Zr2PdNiCu2In2 (P-4m2)

The starting structure is a calculated one from the Open Quantum Materials Database.

Our DFT code relaxed the cell in r2SCAN, with our DFT code's soft PAW datasets, plane waves to 500 eV, Gaussian smearing of 0.1 eV. A copy was also relaxed with the hybrid HSE06 (our DFT code) and PBEsol (our DFT code).

Computing times, on virtual CPUs of a shared AMD EPYC server
Method | k-points | One run
r2SCAN (our DFT code) | 9×9×6 | 1.9 min on 1 CPU
PBEsol (our DFT code) | 9×9×6 | 66 s on 1 CPU
OFR2 (VASP) | 9×9×6 | not given
revTPSS (VASP) | 9×9×6 | not given
HSE06 (our DFT code) | 7×7×5 | 1.7 min on 6 CPUs
HSE12s (our DFT code) | 7×7×5 | 74 s on 6 CPUs
One run is the wall time to compute the 8-atom cell from scratch, at fixed geometry with those k-points, plus any analysis of its bands, orbitals and charges, which differs between methods.

The properties listed below are for a state with no moment on Ni. The resistivity is only the part that phonons cause in a perfect, ordered crystal, by the Boltzmann equation with harmonic phonons and no thermal expansion. In tests, half of 74 compounds measured 1.1 to 2 times r2SCAN's value, or 1.2 to 2.1 times PBEsol's, in part from their defects. A quarter measured more, carbides often several times as much, and a few about a third less than was computed. The mean over directions is the inverse of the mean conductivity, and is near a polycrystal's value. HSE06 tends to make a metal's bands too wide and its moments too large, so a GGA is often nearer to measurement. The density of states is a broadened average over interpolated bands, and can be 20% or more from the value at the Fermi level itself.

The crystal is tetragonal (P-4m2). Its primitive cell in POSCAR format:
Zr2PdNiCu2In2
1.0
4.508 0 0
0 4.508 0
0 0 6.4775
Ni Cu Zr Pd In
1 2 2 1 2
Direct
0 0 0
0.5 0.5 0
0 0 0.5
0 0.5 0.2391
0.5 0 0.7609
0.5 0.5 0.5
0 0.5 0.7557
0.5 0 0.2443

At 0 K, r2SCAN finds no imaginary vibration in a supercell of 144 atoms.

Property | r2SCAN | HSE06 | PBEsol
Formation energy (eV/atom) | −0.458 | −0.517 | −0.446
Volume per atom (Å³) | 16.45 | 16.52 | 16.12
Resistivity from phonons at 300 K (mean over directions), in μΩ cm | 30.3 | n/a | 30.6
Bulk modulus (GPa) | n/a | n/a | 146
Density of states at E_F (states/eV per atom) | 0.40 | 0.29 | 0.42
Shear modulus (GPa) | n/a | n/a | 52

It has no band gap in r2SCAN. It has none in HSE06 or HSE12s either.